Relaxed structures: HfZrO4

Biaxial strain was applied to HfZrO4 in the (001) plane. Positive strain is tensile. Indices refer to the conventional cell of the ordered crystal (Pc). The atoms and the rest of the lattice relaxed, so that the only stress is the imposed one.

HfZrO4 (Pc), -0.5% biaxial strain in the (001) plane, relaxed in PBEsol (GPAW):
{"group": "Pc", "cell": {"a": 5.007, "b": 5.211, "c": 5.07, "beta": 90.19}, "sites": [["Hf", "2a", 0.73, 0.217, 0.2423], ["O", "2a", 0.073, 0.3812, 0.3776], ["O", "2a", 0.4603, 0.0147, 0.4922], ["O", "2a", 0.5423, 0.4856, 0.9893], ["O", "2a", 0.9282, 0.1179, 0.8815], ["Zr", "2a", 0.2662, 0.2824, 0.7431]]}

HfZrO4 (Pc), -1% biaxial strain in the (001) plane, relaxed in PBEsol (GPAW):
{"group": "Pc", "cell": {"a": 4.982, "b": 5.185, "c": 5.088, "beta": 90.18}, "sites": [["Hf", "2a", 0.7296, 0.2167, 0.2424], ["O", "2a", 0.0739, 0.3805, 0.3771], ["O", "2a", 0.4591, 0.0136, 0.4923], ["O", "2a", 0.5434, 0.4867, 0.9897], ["O", "2a", 0.9274, 0.1186, 0.8812], ["Zr", "2a", 0.2667, 0.2826, 0.7433]]}

HfZrO4 (Pc), -1.5% biaxial strain in the (001) plane, other dimensions held, relaxed in PBEsol (GPAW):
{"group": "Pc", "cell": {"a": 4.957, "b": 5.159, "c": 5.053, "beta": 90.2}, "sites": [["Hf", "2a", 0.729, 0.2165, 0.244], ["O", "2a", 0.0773, 0.3775, 0.3737], ["O", "2a", 0.4569, 0.0114, 0.4939], ["O", "2a", 0.5454, 0.4891, 0.9917], ["O", "2a", 0.924, 0.1217, 0.8778], ["Zr", "2a", 0.2674, 0.2828, 0.7449]]}
